Relaxed structures: NiGe

The crystal structure of NiGe was changed from Pm-3m to NiAs type, zinc blende or wurtzite. The composition was held, and the atoms and the lattice relaxed within each structure's symmetry.

NiGe (P63/mmc), unstable to distortion according to a learned potential, relaxed in PBE (VASP):
{"group": "P6_3/mmc", "cell": {"a": 3.65, "c": 4.936}, "sites": [["Ge", "2c", "1/3", "2/3", 0.25], ["Ni", "2a", 0, 0, 0]]}
